Relaxed structures: Sn2Si3

In Sn2Si3, one Sn atom in 12 (site 1 of 4) was replaced by As, In or Sb. All runs used one cell of 30 atoms, in which the atoms and the lattice relaxed.

As substituting for Sn (site 1 of 4) in Sn2Si3 (Cm), 1 in 12, relaxed in r2SCAN:
30
Lattice="6.8947 6.2059 -0.0384 -6.8947 6.2059 0.0384 -5.0638 0 8.8266" pbc="T T T"
Sn -1.71 2.035 1.078
Sn -1.71 6.239 1.078
Sn -1.755 10.343 1.124
Si 0.863 2.059 1.427
Si 0.863 6.215 1.427
Si 0.852 10.343 1.385
Si 1.438 8.302 2.521
Si 1.385 4.137 2.565
Si -5.457 6.178 2.56
Si -3.18 2.073 3.224
Si -3.18 6.202 3.224
Si -3.248 10.343 3.26
Si 4.221 6.209 4.31
Si -2.674 8.272 4.348
Si -2.601 4.137 4.362
As -0.091 4.137 4.639
Sn -0.086 8.256 4.64
Sn -6.981 6.224 4.678
Si 0.479 6.104 5.976
Si -6.416 8.377 6.015
Si -6.372 4.137 6.084
Sn 2.999 6.181 6.612
Sn -3.863 4.137 6.657
Sn -3.896 8.299 6.651
Si -3.31 2.068 8.075
Si -3.31 6.207 8.075
Si -3.259 10.343 8.073
Sn -0.742 6.173 8.248
Sn -7.589 4.137 8.34
Sn -7.637 8.308 8.286

As substituting for Sn (site 1 of 4) in Sn2Si3 (Cm), 1 in 12, relaxed in PBEsol:
30
Lattice="6.8634 6.1938 -0.0378 -6.8634 6.1938 0.0378 -5.0402 0 8.7878" pbc="T T T"
Sn -1.696 2.023 1.076
Sn -1.696 6.235 1.076
Sn -1.754 10.323 1.129
Si 0.865 2.052 1.432
Si 0.865 6.206 1.432
Si 0.844 10.323 1.384
Si -5.429 6.163 2.544
Si 1.434 8.29 2.506
Si 1.369 4.129 2.556
Si -3.162 2.069 3.211
Si -3.162 6.19 3.211
Si -3.24 10.323 3.26
Si -2.582 4.129 4.334
Si 4.198 6.199 4.291
Si -2.665 8.253 4.329
As -0.09 4.129 4.609
Sn -6.95 6.212 4.65
Sn -0.087 8.24 4.612
Si 0.478 6.092 5.942
Si -6.342 4.129 6.05
Si -6.386 8.36 5.98
Sn -3.839 4.129 6.624
Sn 2.987 6.169 6.587
Sn -3.877 8.283 6.625
Si -3.302 2.065 8.041
Si -3.302 6.194 8.041
Si -3.242 10.323 8.04
Sn -0.742 6.158 8.207
Sn -7.605 8.295 8.245
Sn -7.546 4.129 8.308

In substituting for Sn (site 1 of 4) in Sn2Si3 (Cm), 1 in 12, relaxed in r2SCAN:
30
Lattice="6.9494 6.1232 0.0176 -6.9494 6.1232 -0.0176 -5.0314 0 8.9574" pbc="T T T"
Sn -1.714 10.205 1.13
Sn -1.721 2.051 1.155
Sn -1.721 6.113 1.155
Si 0.885 2.058 1.398
Si 0.885 6.106 1.398
Si 0.879 10.205 1.407
Si 1.44 4.082 2.592
Si -5.521 6.136 2.563
Si 1.429 8.151 2.58
Si -3.232 10.205 3.24
Si -3.251 2.052 3.268
Si -3.251 6.112 3.268
Si -2.644 4.082 4.417
Si 4.301 6.123 4.427
Si -2.648 8.165 4.409
In -0.064 4.082 4.719
Sn -6.995 6.138 4.748
Sn -0.045 8.15 4.765
Si -6.372 4.082 6.167
Si 0.583 6.097 6.176
Si -6.366 8.191 6.158
Sn -3.849 4.082 6.731
Sn -3.858 8.154 6.736
Sn 3.091 6.134 6.754
Si -3.222 2.041 8.189
Si -3.222 6.123 8.189
Si -3.245 10.205 8.187
Sn -7.636 4.082 8.395
Sn -0.657 6.139 8.406
Sn -7.607 8.148 8.388

In substituting for Sn (site 1 of 4) in Sn2Si3 (Cm), 1 in 12, relaxed in PBEsol:
30
Lattice="6.9266 6.0978 0.0192 -6.9266 6.0978 -0.0192 -5.0127 0 8.9279" pbc="T T T"
Sn -1.705 10.163 1.13
Sn -1.712 2.043 1.161
Sn -1.712 6.087 1.161
Si 0.885 2.05 1.396
Si 0.885 6.08 1.396
Si 0.879 10.163 1.406
Si 1.437 4.065 2.584
Si -5.503 6.111 2.551
Si 1.424 8.117 2.571
Si -3.22 10.163 3.231
Si -3.243 2.043 3.263
Si -3.243 6.088 3.263
Si -2.634 4.065 4.403
Si 4.289 6.097 4.413
Si -2.637 8.132 4.394
In -0.068 4.065 4.691
Sn -6.971 6.113 4.726
Sn -0.044 8.115 4.746
Si -6.349 4.065 6.144
Si 0.581 6.063 6.148
Si -6.345 8.165 6.129
Sn -3.834 4.065 6.709
Sn 3.082 6.108 6.731
Sn -3.844 8.12 6.712
Si -3.211 2.031 8.162
Si -3.211 6.099 8.162
Si -3.236 10.163 8.16
Sn -7.61 4.065 8.369
Sn -0.651 6.117 8.38
Sn -7.578 8.111 8.36

Sb substituting for Sn (site 1 of 4) in Sn2Si3 (Cm), 1 in 12, relaxed in r2SCAN:
30
Lattice="6.9169 6.2649 -0.0435 -6.9169 6.2649 0.0435 -5.0864 0 8.8471" pbc="T T T"
Sn -1.724 2.084 1.102
Sn -1.724 6.269 1.102
Sn -1.729 10.442 1.124
Si 0.866 2.073 1.401
Si 0.866 6.281 1.401
Si 0.871 10.442 1.393
Si 1.445 4.177 2.464
Si -5.493 6.251 2.549
Si 1.424 8.368 2.506
Si -3.226 2.08 3.231
Si -3.226 6.274 3.231
Si -3.233 10.442 3.253
Si -2.74 4.177 4.346
Si 4.222 6.266 4.3
Si -2.695 8.352 4.343
Sn -0.097 8.361 4.639
Sb -0.095 4.177 4.651
Sn -7.014 6.258 4.683
Si -6.413 4.177 6.099
Si 0.508 6.282 6.064
Si -6.409 8.336 6.108
Sn 3.039 6.252 6.626
Sn -3.901 4.177 6.688
Sn -3.878 8.366 6.67
Si -3.304 2.087 8.08
Si -3.304 6.266 8.08
Si -3.284 10.442 8.085
Sn -0.739 6.25 8.318
Sn -7.634 4.177 8.36
Sn -7.656 8.368 8.362

Sb substituting for Sn (site 1 of 4) in Sn2Si3 (Cm), 1 in 12, relaxed in PBEsol:
30
Lattice="6.8864 6.2514 -0.0429 -6.8864 6.2514 0.0429 -5.0635 0 8.8102" pbc="T T T"
Sn -1.713 2.077 1.1
Sn -1.713 6.258 1.1
Sn -1.722 10.419 1.128
Si 0.865 2.066 1.403
Si 0.865 6.269 1.403
Si 0.868 10.419 1.394
Si 1.436 4.168 2.449
Si -5.467 6.236 2.534
Si 1.42 8.351 2.491
Si -3.209 2.075 3.22
Si -3.209 6.26 3.22
Si -3.221 10.419 3.249
Si -2.727 4.168 4.322
Si 4.202 6.253 4.28
Si -2.685 8.333 4.323
Sb -0.094 4.168 4.624
Sn -0.097 8.343 4.612
Sn -6.984 6.244 4.655
Si 0.506 6.27 6.034
Si -6.385 4.168 6.066
Si -6.381 8.316 6.077
Sn 3.028 6.239 6.6
Sn -3.858 8.348 6.643
Sn -3.88 4.168 6.659
Si -3.295 2.083 8.047
Si -3.295 6.253 8.047
Si -3.272 10.419 8.052
Sn -7.598 4.168 8.326
Sn -0.737 6.235 8.285
Sn -7.623 8.352 8.327
